Computed properties of Ru3Mo3N4 (P4mm)

Ru3Mo3N4 was modelled from Nb3Mo3N4 (P4mm; itself made from Ta3Mo3N4 by substitution) by replacing Nb by Ru.

Structure relaxed by PBEsol in our DFT code. Also run on that structure: MS0 (VASP). Relaxed separately: the hybrid HSE06 (our DFT code) and the machine-learned potential PET-OMat-S.

Computing times, on virtual CPUs of a shared AMD EPYC server
Method | k-points | One run
PBEsol (our DFT code) | 11×11×3 | 64 s on 1 CPU
MS0 (VASP) | 11×11×3 | not given
r2SCAN (VASP) | 11×11×3 | not given
HSE06 (our DFT code) | 10×10×3 | 1.9 min on 8 CPUs
PET-OMat-S | n/a | under 1 s on 1 CPU
One run is the wall time to compute the 10-atom cell from scratch, at fixed geometry with those k-points, plus any analysis of its bands, orbitals and charges, which differs between methods.

A machine-learned potential finds that this structure, once disturbed, distorts and gains at least 38 meV per atom. HSE06 tends to make a metal's bands too wide and its moments too large, so a GGA is often nearer to measurement. MS0 is the first meta-GGA “made simple”. The density of states is a broadened average over interpolated bands, and can be 20% or more from the value at the Fermi level itself. The spins were started parallel, and another order may lie lower.

The crystal is tetragonal (P4mm). Its primitive cell in POSCAR format:
Ru3Mo3N4
1.0
2.9166 0 0
0 2.9166 0
0 0 12.9215
N Ru Mo
4 3 3
Direct
0.5 0.5 0.3253
0 0 0.8474
0 0 0.1746
0.5 0.5 0.649
0 0 0.6472
0 0 0.3514
0.5 0.5 0.8522
0 0 0.0038
0.5 0.5 0.497
0.5 0.5 0.1521

Formation energy (eV/atom): PBEsol gives 0.117, PET-OMat-S gives 0.166
Spin moment per atom (μB): PBEsol gives 0.05, HSE06 gives 0.23, MS0 gives 0.17
Volume per atom (Å³): PBEsol gives 10.99, PET-OMat-S gives 11.07
Density of states at E_F (states/eV per atom): PBEsol gives 0.75, HSE06 gives 0.35, MS0 gives 0.54

It has no band gap in PBEsol, and the states at the Fermi level are mainly Ru d and Mo d. It has none in HSE06 either.

At 0 K, PET-OMat-S finds it unstable, with imaginary vibration at the zone centre (down to 100i cm⁻¹). In PBEsol it is unstable against its elements.